Monoclinic Si2STeSe2 from first principles

Si2STeSe2 was modelled from Si2SSe3 (Cm) by replacing 33.3% of the Se by Te in an ordered pattern.

How was it computed?
We optimised the atoms and lattice with plane-wave r2SCAN+D3(BJ) in our DFT code, keeping the symmetry. We then ran G0W0@r2SCAN (VASP) on the result.

Computing times, on virtual CPUs of a shared AMD EPYC server
Method | k-points | One run
r2SCAN+D3(BJ) (our DFT code) | 5×5×5 | 57 s on 1 CPU
r2SCAN+D3(BJ) (VASP) | 5×5×5 | not given
r2SCAN+rVV10 (our DFT code) | 5×5×5 | 45 s on 1 CPU
HSE06+D3 (VASP) | 3×3×3 | not given
HSE12s (VASP) | 3×3×3 | not given
G0W0@r2SCAN (VASP) | 4×4×4 | not given
evGW0@r2SCAN (VASP) | 2×2×2 | not given
G0W0+BSE (VASP) | 5×5×5 | not given
One run is the wall time to compute the 6-atom cell from scratch, at fixed geometry with those k-points, plus any analysis of its bands, orbitals and charges, which differs between methods. Semilocal runs correct the energies, forces and stresses of HSE06+D3 (VASP) for a coarse k-mesh, and a single run's time leaves them out. The time of a method with +BSE in its name includes its semilocal bands and screening, but not the run whose gap it borrows.

The G0W0@r2SCAN gap is rough, as its basis and k-mesh aren't fully converged. Spin-orbit coupling is left out of the properties listed below, though the crystal holds Te. The formation energy's elemental references include the S8 molecule.

Where are the atoms?
The crystal is monoclinic (Cm). Its primitive cell in extended XYZ format, in Å:
6
Lattice="5.7749 -2.9299 -0.0392 5.7749 2.9299 -0.0392 -2.9249 0 5.2597" pbc="T T T"
Si 5.776 -1.461 -0.01
Si 5.776 1.461 -0.01
S 0.397 0 1.547
Te 8.157 0 3.25
Se 4.547 0 4.807
Se 4.131 0 0.611

What does the calculation predict?
Property | Method and value
Band gap (eV) | r2SCAN+D3(BJ) gives 1.77, G0W0@r2SCAN gives 3.02
Formation energy (eV/atom) | r2SCAN+D3(BJ) gives −0.446
Volume per atom (Å³) | r2SCAN+D3(BJ) gives 29.55
Harmonic-mean electron mass (m_e) | r2SCAN+D3(BJ) gives 0.692

In r2SCAN+D3(BJ) the gap is indirect; the valence edge is mainly Se p and Te p; the conduction edge is mainly Si s and Se p. The self-consistent evGW0@r2SCAN in the program VASP gives a band gap of 3.14 eV. The machine-learned potential PET-OMAD-S+D3(BJ) disagrees on the volume per atom, giving 25.64 Å³. VdW-DF2 in the program VASP disagrees on the volume per atom, giving 32.86 Å³. Excitons were added by the Bethe-Salpeter equation (G0W0+BSE, in VASP), on r2SCAN bands moved rigidly to the gap of G0W0@r2SCAN. In tests, such excitons' binding energies lay 10 to 90% above those of published calculations. The ions are held still. In a polar crystal their screening weakens the real binding, at times severalfold if it is well under 1 eV. The equation's k-mesh and limited bands can put its refractive index 5% off, or 10% near the absorption edge. Too narrow a borrowed gap puts the excitons too low by as much, and an index too high. In G0W0+BSE, the lowest direct exciton's binding energy is 0.48 eV and the mean refractive index at 589 nm is 2.38. The binding energy counts from the smallest direct gap, and that exciton is dark or weak. The cohesive energies that follow leave out zero-point motion and spin-orbit coupling. Auxiliary-field quantum Monte Carlo (AFQMC, in our DFT code with VASP) gives a cohesive energy of 3.80 ± 0.05 eV/atom at the r2SCAN+D3(BJ) geometry, while PBEsol gives 4.03, r2SCAN gives 3.72, Hartree-Fock gives 2.09 and the RPA on Hartree-Fock's orbitals gives 3.40.

What is known of its stability?
At 0 K, r2SCAN+D3(BJ) finds no imaginary vibration at the zone centre, though rVV10 in the program VASP finds almost no stiffness against one strain. Its r2SCAN+D3(BJ) energy of mixing from Si2SSe3 and Si2STe3 in the Cm structure is +10 meV/atom.